Relaxed structures: RbBeAs

In RbBeAs, every As atom was replaced by P or Sb. Each began in the structure of RbBeAs, and the atoms and the lattice relaxed within its symmetry.

RbBeAs (P-6m2), relaxed in PBEsol (VASP):
{"group": "P-6m2", "cell": {"a": 3.884, "c": 5.48}, "sites": [["As", "1d", "1/3", "2/3", 0.5], ["Be", "1b", 0, 0, 0.5], ["Rb", "1e", "2/3", "1/3", 0]]}

RbBeAs (P-6m2), relaxed in LDA (Quantum ESPRESSO):
{"group": "P-6m2", "cell": {"a": 3.838, "c": 5.377}, "sites": [["As", "1d", "1/3", "2/3", 0.5], ["Be", "1b", 0, 0, 0.5], ["Rb", "1e", "2/3", "1/3", 0]]}

RbBeAs (P-6m2), relaxed in SCAN (GPAW):
{"group": "P-6m2", "cell": {"a": 3.895, "c": 5.549}, "sites": [["As", "1d", "1/3", "2/3", 0.5], ["Be", "1b", 0, 0, 0.5], ["Rb", "1e", "2/3", "1/3", 0]]}

RbBeAs (P-6m2), relaxed in HSE06 (VASP):
{"group": "P-6m2", "cell": {"a": 3.891, "c": 5.574}, "sites": [["As", "1d", "1/3", "2/3", 0.5], ["Be", "1b", 0, 0, 0.5], ["Rb", "1e", "2/3", "1/3", 0]]}

RbBeP (P-6m2), relaxed in PBEsol (VASP):
{"group": "P-6m2", "cell": {"a": 3.742, "c": 5.401}, "sites": [["Be", "1b", 0, 0, 0.5], ["P", "1d", "1/3", "2/3", 0.5], ["Rb", "1e", "2/3", "1/3", 0]]}

RbBeP (P-6m2), relaxed in LDA (Quantum ESPRESSO):
{"group": "P-6m2", "cell": {"a": 3.699, "c": 5.311}, "sites": [["Be", "1b", 0, 0, 0.5], ["P", "1d", "1/3", "2/3", 0.5], ["Rb", "1e", "2/3", "1/3", 0]]}

RbBeP (P-6m2), relaxed in SCAN (GPAW):
{"group": "P-6m2", "cell": {"a": 3.758, "c": 5.474}, "sites": [["Be", "1b", 0, 0, 0.5], ["P", "1d", "1/3", "2/3", 0.5], ["Rb", "1e", "2/3", "1/3", 0]]}

RbBeP (P-6m2), relaxed in HSE06 (VASP):
{"group": "P-6m2", "cell": {"a": 3.752, "c": 5.489}, "sites": [["Be", "1b", 0, 0, 0.5], ["P", "1d", "1/3", "2/3", 0.5], ["Rb", "1e", "2/3", "1/3", 0]]}

RbBeSb (P-6m2), relaxed in PBEsol (VASP):
{"group": "P-6m2", "cell": {"a": 4.211, "c": 5.662}, "sites": [["Be", "1b", 0, 0, 0.5], ["Rb", "1e", "2/3", "1/3", 0], ["Sb", "1d", "1/3", "2/3", 0.5]]}

RbBeSb (P-6m2), relaxed in LDA (Quantum ESPRESSO):
{"group": "P-6m2", "cell": {"a": 4.154, "c": 5.534}, "sites": [["Be", "1b", 0, 0, 0.5], ["Rb", "1e", "2/3", "1/3", 0], ["Sb", "1d", "1/3", "2/3", 0.5]]}

RbBeSb (P-6m2), relaxed in SCAN (GPAW):
{"group": "P-6m2", "cell": {"a": 4.219, "c": 5.735}, "sites": [["Be", "1b", 0, 0, 0.5], ["Rb", "1e", "2/3", "1/3", 0], ["Sb", "1d", "1/3", "2/3", 0.5]]}

RbBeSb (P-6m2), relaxed in HSE06 (VASP):
{"group": "P-6m2", "cell": {"a": 4.223, "c": 5.776}, "sites": [["Be", "1b", 0, 0, 0.5], ["Rb", "1e", "2/3", "1/3", 0], ["Sb", "1d", "1/3", "2/3", 0.5]]}

RbBeP (P-6m2), held on the lattice of RbBeAs, relaxed in r2SCAN (VASP):
{"group": "P-6m2", "cell": {"a": 3.899, "c": 5.569}, "sites": [["Be", "1b", 0, 0, 0.5], ["P", "1d", "1/3", "2/3", 0.5], ["Rb", "1e", "2/3", "1/3", 0]]}

RbBeP (P-6m2), held on the lattice of RbBeAs, relaxed in PBEsol (VASP):
{"group": "P-6m2", "cell": {"a": 3.884, "c": 5.48}, "sites": [["Be", "1b", 0, 0, 0.5], ["P", "1d", "1/3", "2/3", 0.5], ["Rb", "1e", "2/3", "1/3", 0]]}

RbBeP (P-6m2), held on the lattice of RbBeAs, relaxed in LDA (Quantum ESPRESSO):
{"group": "P-6m2", "cell": {"a": 3.838, "c": 5.377}, "sites": [["Be", "1b", 0, 0, 0.5], ["P", "1d", "1/3", "2/3", 0.5], ["Rb", "1e", "2/3", "1/3", 0]]}

RbBeP (P-6m2), held on the lattice of RbBeAs, relaxed in SCAN (GPAW):
{"group": "P-6m2", "cell": {"a": 3.895, "c": 5.549}, "sites": [["Be", "1b", 0, 0, 0.5], ["P", "1d", "1/3", "2/3", 0.5], ["Rb", "1e", "2/3", "1/3", 0]]}

RbBeP (P-6m2), held on the lattice of RbBeAs, relaxed in HSE06 (VASP):
{"group": "P-6m2", "cell": {"a": 3.891, "c": 5.574}, "sites": [["Be", "1b", 0, 0, 0.5], ["P", "1d", "1/3", "2/3", 0.5], ["Rb", "1e", "2/3", "1/3", 0]]}
